Mn2SbPO6 (Cmcm)

The starting structure is that of Mg2BiAsO6 (Cmcm), with Mg replaced by Mn, As replaced by P, and Bi replaced by Sb.

Method
VASP relaxed the atoms and the lattice in PBE+U, with PBE PAW potentials (O, P, Mn_pv, Sb), a 520 eV cutoff, Gaussian smearing of 0.05 eV, U = 3.9 eV on Mn d and 3×3×4 k-points along the computed cell's own vectors. r2SCAN was run once at that geometry, with no U, from the same starting spins. The spins are collinear and spin–orbit coupling is left out, so no moment has an orbital part. An atom's moment is the part within a sphere round it, so the atoms' moments needn't add up to the cell's. In a test, such moments on V to Ni lay typically 0.2 to 0.4 μB from measured ordered moments. In a test, a search of spin orders like the one below ended with antiparallel spins for three in four known antiferromagnets, and with parallel ones for seven in eight ferromagnets.

Computing times, on virtual CPUs of a shared Intel Xeon server
Method | k-points | Work | Runs | Total CPU time
PBE+U (VASP) | 3×3×4 | 1 cell of 20 atoms, relaxed | 6 | 64 min
r2SCAN (VASP) | 3×3×4 | 1 cell of 20 atoms, fixed geometry | 1 | 31 min
A total includes any relaxation, mostly from another method's geometry, and further runs for band edges, spin states, other properties or references, whose cells and meshes can differ.

The PBE+U formation energy is against the pure elements, each relaxed by the same method but with no U on Mn. It includes the fitted corrections of Wang et al. (2021) that the Materials Project uses: −0.687 eV for each O and −1.668 eV for each Mn. In a test on known compounds, such values lay typically 0.05 eV per atom from measured enthalpies, and over 0.18 in one case of ten. It doesn't show whether the crystal is stable against other compounds.

Structure
The crystal is orthorhombic (Cmcm). Its 20-atom cell in POSCAR format:
Mn2SbPO6
1.0
4.1147 -6.2364 0
4.1147 6.2364 0
0 0 5.3695
O P Mn Sb
12 2 4 2
Direct
0.8778 0.1222 0.9874
0.4192 0.8927 0.25
0.3429 0.3429 0
0.1073 0.5808 0.25
0.1222 0.8778 0.4874
0.6571 0.6571 0
0.3429 0.3429 0.5
0.8927 0.4192 0.75
0.6571 0.6571 0.5
0.8778 0.1222 0.5126
0.1222 0.8778 0.0126
0.5808 0.1073 0.75
0.1961 0.8039 0.25
0.8039 0.1961 0.75
0.6986 0.9079 0.25
0.9079 0.6986 0.75
0.0921 0.3014 0.25
0.3014 0.0921 0.75
0.5821 0.4179 0.25
0.4179 0.5821 0.75

Spin moments in μB, in the same order of atoms:
PBE+U: 0.00 0.02 0.00 −0.02 0.00 0.00 0.00 −0.02 0.00 0.00 0.00 0.02 0.00 0.00 4.62 −4.62 −4.62 4.62 0.00 0.00
r2SCAN: 0.00 0.03 0.00 −0.03 0.00 0.00 0.00 −0.03 0.00 0.00 0.00 0.03 0.00 0.00 4.54 −4.54 −4.54 4.54 0.00 0.00

Results
Net spin moment of the 20-atom cell: PBE+U gives 0.00 μB, r2SCAN gives 0.00 μB
Formation energy: PBE+U gives −2.305 eV/atom
Volume: PBE+U gives 13.78 Å³ per atom

In PBE+U the state given has antiparallel spins that cancel, and a gap at the computed k-points. Its spins started with sizes of 5 μB on Mn. The crystal was first relaxed from a start with parallel spins, and two other patterns of signs were then tried at that geometry. The lower lay 11 meV per atom of Mn below the first state, so it was relaxed in its turn and is the one given. The first had parallel spins, with a net moment of 20.00 μB for this cell. An order that wasn't tried may lie lower. The relaxation kept the symmetry of the atoms and their starting spins. Any distortions of under 0.02 Å were then averaged out.